Computed properties of SrBi2ZrO6 (R-3)

SrBi2ZrO6 was derived from CaLa2ZrO6 (R-3) by replacing La by Bi, then replacing Ca by Sr.

Structure relaxed by r2SCAN in our DFT code. Also run on that structure: the hybrid HSE06 (our DFT code). Relaxed separately: PBEsol (our DFT code) and the machine-learned potential MACE-MPA-0.

Computing times, on virtual CPUs of a shared AMD EPYC server
Method | k-points | One run
r2SCAN (our DFT code) | 6×6×6 | 46 s on 1 CPU
PBEsol (our DFT code) | 6×6×6 | 36 s on 1 CPU
SCAN+rVV10 (VASP) | 6×6×6 | not given
r2SCAN (our DFT code, second run) | 6×6×6 | 25 s on 1 CPU
HSE06 (our DFT code) | 3×3×3 | 31 s on 1 CPU
DD-RSH-CAM (our DFT code) | 3×3×3 | 50 s on 1 CPU
MACE-MPA-0 | n/a | under 1 s on 1 CPU
One run is the wall time to compute the 10-atom cell from scratch, at fixed geometry with those k-points, plus any analysis of its bands, orbitals and charges, which differs between methods. One run of DD-RSH-CAM (our DFT code) leaves out the run for its permittivity.

Spin-orbit coupling is left out of the properties listed below, though the crystal holds Bi.

{"space_group": "R-3 (No. 148, hexagonal axes)", "abc_angstrom": [6.239, 6.239, 14.567], "angles": [90, 90, 120], "sites": [["O", "18f", 0.0678, 0.4225, 0.2622], ["Sr", "3a", 0, 0, 0], ["Zr", "3b", 0, 0, 0.5], ["Bi", "6c", 0, 0, 0.2915]]}

Sr has 6 O at 2.50 Å; Zr has 6 O at 2.12 Å; Bi has 6 O at 2.29 to 2.49 Å.

Band gap (eV): r2SCAN gives 3.10, HSE06 gives 3.84, PBEsol gives 2.54
Formation energy (eV/atom): r2SCAN gives −2.330, PBEsol gives −2.221, MACE-MPA-0 gives −2.320
Volume per atom (Å³): r2SCAN gives 16.37, PBEsol gives 16.09, MACE-MPA-0 gives 16.89
Mean static permittivity: r2SCAN gives 48.0, PBEsol gives 40.8
Bulk modulus (GPa): PBEsol gives 76, MACE-MPA-0 gives 75
Harmonic-mean electron mass (m_e): PBEsol gives 0.671
Mean electronic permittivity: r2SCAN gives 4.71, PBEsol gives 5.23
Shear modulus (GPa): PBEsol gives 42, MACE-MPA-0 gives 39

In r2SCAN the gap is nearly direct; the valence edge is mainly O p; the conduction edge is mainly Bi p.

At 0 K, r2SCAN finds no imaginary vibration at the zone centre.